Relaxed structures: BiInO3

Biaxial strain was applied to BiInO3 in the (001) plane. Positive strain is tensile. The atoms and the rest of the lattice relaxed, so that the only stress is the imposed one.

BiInO3 (Pna21), relaxed in r2SCAN+D4:
{"group": "Pna2_1", "cell": {"a": 5.96, "b": 5.608, "c": 8.373}, "sites": [["Bi", "4a", 0.0611, 0.0036, 0.5011], ["In", "4a", 0.0019, 0.5015, 0.7232], ["O", "4a", 0.0451, 0.6124, 0.965], ["O", "4a", 0.1668, 0.1616, 0.7298], ["O", "4a", 0.2038, 0.1953, 0.1456]]}

BiInO3 (Pna21), -1.2% biaxial strain in the (001) plane, relaxed in r2SCAN:
{"group": "Pna2_1", "cell": {"a": 5.893, "b": 5.557, "c": 8.592}, "sites": [["Bi", "4a", 0.0627, 0.0039, 0.5036], ["In", "4a", 0.0017, 0.5033, 0.7261], ["O", "4a", 0.0447, 0.6073, 0.9643], ["O", "4a", 0.1655, 0.1621, 0.725], ["O", "4a", 0.2063, 0.198, 0.1457]]}

BiInO3 (Pna21), -1.2% biaxial strain in the (001) plane, relaxed in PBEsol:
{"group": "Pna2_1", "cell": {"a": 5.891, "b": 5.564, "c": 8.478}, "sites": [["Bi", "4a", 0.06, 0.0004, 0.4998], ["In", "4a", 0.0012, 0.4988, 0.2254], ["O", "4a", 0.048, 0.61, 0.9651], ["O", "4a", 0.1596, 0.1579, 0.7312], ["O", "4a", 0.2104, 0.1989, 0.1431]]}

BiInO3 (Pna21), +1.2% biaxial strain in the (001) plane, relaxed in r2SCAN (doubtful: two programs disagree under PBEsol):
{"group": "Pna2_1", "cell": {"a": 6.036, "b": 5.692, "c": 8.304}, "sites": [["Bi", "4a", 0.061, 0.0059, 0.5023], ["In", "4a", 0.0029, 0.5018, 0.7215], ["O", "4a", 0.0465, 0.6144, 0.9647], ["O", "4a", 0.1684, 0.1641, 0.7308], ["O", "4a", 0.2029, 0.1961, 0.1452]]}

BiInO3 (Pna21), +1.2% biaxial strain in the (001) plane, relaxed in PBEsol (doubtful: two programs disagree under PBEsol):
{"group": "Pna2_1", "cell": {"a": 6.034, "b": 5.699, "c": 8.204}, "sites": [["Bi", "4a", 0.0587, 0.0014, 0.4984], ["In", "4a", 0.0002, 0.5003, 0.2215], ["O", "4a", 0.051, 0.618, 0.9651], ["O", "4a", 0.1631, 0.1606, 0.7371], ["O", "4a", 0.2074, 0.1976, 0.1426]]}

BiInO3 (Pna21), +2.4% biaxial strain in the (001) plane, relaxed in r2SCAN (doubtful: two programs disagree under PBEsol):
{"group": "Pna2_1", "cell": {"a": 6.108, "b": 5.76, "c": 8.189}, "sites": [["Bi", "4a", 0.0599, 0.0068, 0.5021], ["In", "4a", 0.0035, 0.5015, 0.7198], ["O", "4a", 0.0472, 0.6177, 0.9646], ["O", "4a", 0.1692, 0.165, 0.733], ["O", "4a", 0.2011, 0.195, 0.145]]}

BiInO3 (Pna21), +2.4% biaxial strain in the (001) plane, relaxed in PBEsol (doubtful: two programs disagree under PBEsol):
{"group": "Pna2_1", "cell": {"a": 6.106, "b": 5.767, "c": 8.091}, "sites": [["Bi", "4a", 0.0579, 0.0018, 0.498], ["In", "4a", 0.0003, 0.4994, 0.72], ["O", "4a", 0.052, 0.6215, 0.9649], ["O", "4a", 0.1641, 0.1618, 0.7393], ["O", "4a", 0.2056, 0.1967, 0.1424]]}

BiInO3 (Pna21), +2.4% biaxial strain in the (001) plane, relaxed in r2SCAN+D4:
{"group": "Pna2_1", "cell": {"a": 6.101, "b": 5.742, "c": 8.131}, "sites": [["Bi", "4a", 0.0589, 0.0053, 0.5002], ["In", "4a", 0.0029, 0.5005, 0.7197], ["O", "4a", 0.0466, 0.6195, 0.9647], ["O", "4a", 0.1691, 0.1637, 0.7347], ["O", "4a", 0.2004, 0.1931, 0.1452]]}

BiInO3 (Pna21), +2.4% biaxial strain in the (001) plane, other dimensions held, relaxed in r2SCAN (doubtful: two programs disagree under PBEsol):
{"group": "Pna2_1", "cell": {"a": 6.108, "b": 5.76, "c": 8.436}, "sites": [["Bi", "4a", 0.0656, 0.0103, 0.5076], ["In", "4a", 0.0056, 0.5047, 0.7212], ["O", "4a", 0.0486, 0.6114, 0.9639], ["O", "4a", 0.1713, 0.1698, 0.7267], ["O", "4a", 0.2032, 0.201, 0.1453]]}

BiInO3 (Pna21), +2.4% biaxial strain in the (001) plane, other dimensions held, relaxed in PBEsol (doubtful: two programs disagree under PBEsol):
{"group": "Pna2_1", "cell": {"a": 6.106, "b": 5.767, "c": 8.33}, "sites": [["Bi", "4a", 0.063, 0.0057, 0.5046], ["In", "4a", 0.0022, 0.5022, 0.7212], ["O", "4a", 0.053, 0.6143, 0.9644], ["O", "4a", 0.1649, 0.1655, 0.7324], ["O", "4a", 0.2083, 0.2028, 0.142]]}
